Relaxed structures: MoSi3C4

One point defect at a time was put into MoSi3C4: Si vacancy (site 1 of 3); Si-on-Mo antisite; Cu interstitial. The perfect cell has 32 atoms. Its lattice was held, and the atoms relaxed.

A neutral Si vacancy (site 1 of 3) in MoSi3C4 (P3m1), 32-atom cell, relaxed in PBEsol (VASP):
{"group": "P3m1", "cell": {"a": 6.178, "c": 10.596}, "sites": [["C", "1a", 0, 0, 0.5088], ["C", "1a", 0, 0, 0.9815], ["C", "1b", "1/3", "2/3", 0.735], ["C", "1c", "2/3", "1/3", 0.2654], ["C", "3d", 0.1604, 0.3207, 0.2683], ["C", "3d", 0.3347, 0.1674, 0.7455], ["C", "3d", 0.5012, 0.0023, 0.5048], ["C", "3d", 0.5171, 0.0342, 0.9986], ["Mo", "1a", 0, 0, 0.1787], ["Mo", "3d", 0.0059, 0.5029, 0.1786], ["Si", "1a", 0, 0, 0.6891], ["Si", "1c", "2/3", "1/3", 0.4463], ["Si", "3d", 0.0043, 0.5022, 0.6892], ["Si", "3d", 0.1663, 0.3325, 0.4492], ["Si", "3d", 0.3289, 0.1645, 0.9247]]}

A neutral Si-on-Mo antisite in MoSi3C4 (P3m1), 32-atom cell, relaxed in PBEsol (VASP):
{"group": "P3m1", "cell": {"a": 6.178, "c": 10.596}, "sites": [["C", "1a", 0, 0, 0.26], ["C", "1b", "1/3", "2/3", 0.5101], ["C", "1b", "1/3", "2/3", 0.9998], ["C", "1c", "2/3", "1/3", 0.7448], ["C", "3d", 0.0248, 0.5124, 0.2665], ["C", "3d", 0.1672, 0.3344, 0.748], ["C", "3d", 0.3324, 0.1662, 0.5044], ["C", "3d", 0.3336, 0.1668, 0.9853], ["Mo", "3d", 0.3616, 0.1808, 0.1814], ["Si", "1a", 0, 0, 0.4413], ["Si", "1b", "1/3", "2/3", 0.185], ["Si", "1b", "1/3", "2/3", 0.689], ["Si", "1c", "2/3", "1/3", 0.9279], ["Si", "3d", 0.0047, 0.5023, 0.4469], ["Si", "3d", 0.1669, 0.3337, 0.9303], ["Si", "3d", 0.3336, 0.1668, 0.6871]]}

A neutral Cu interstitial in MoSi3C4 (P3m1), 32-atom cell, spin-polarized, relaxed in PBEsol (VASP):
{"group": "P3m1", "cell": {"a": 6.178, "c": 10.596}, "sites": [["C", "1a", 0, 0, 0.2756], ["C", "1b", "1/3", "2/3", 0.5108], ["C", "1b", "1/3", "2/3", 0.9747], ["C", "1c", "2/3", "1/3", 0.7415], ["C", "3d", 0.0108, 0.5054, 0.2663], ["C", "3d", 0.1669, 0.3338, 0.7415], ["C", "3d", 0.3317, 0.1658, 0.9728], ["C", "3d", 0.3323, 0.1662, 0.5083], ["Cu", "1c", "2/3", "1/3", 0.3088], ["Mo", "1b", "1/3", "2/3", 0.1734], ["Mo", "3d", 0.3071, 0.1535, 0.1667], ["Si", "1a", 0, 0, 0.4518], ["Si", "1b", "1/3", "2/3", 0.6884], ["Si", "1c", "2/3", "1/3", 0.9204], ["Si", "3d", 0.0073, 0.5036, 0.4518], ["Si", "3d", 0.1673, 0.3347, 0.9207], ["Si", "3d", 0.3324, 0.1662, 0.6866]]}
